Relaxed structures: Li6MgO4

In Li6MgO4, every Li atom was replaced by Na, Cu or Ag. Each began in the structure of Li6MgO4, and the atoms and the lattice relaxed within its symmetry.

Na6MgO4 (P63mc), relaxed in PBE:
{"group": "P6_3mc", "cell": {"a": 7.669, "c": 5.921}, "sites": [["Mg", "2b", "1/3", "2/3", 0.7192], ["Na", "6c", 0.0763, 0.5382, 0.3212], ["Na", "6c", 0.1404, 0.2808, 0.9962], ["O", "2b", "1/3", "2/3", 0.052], ["O", "6c", 0.1908, 0.3816, 0.6074]]}
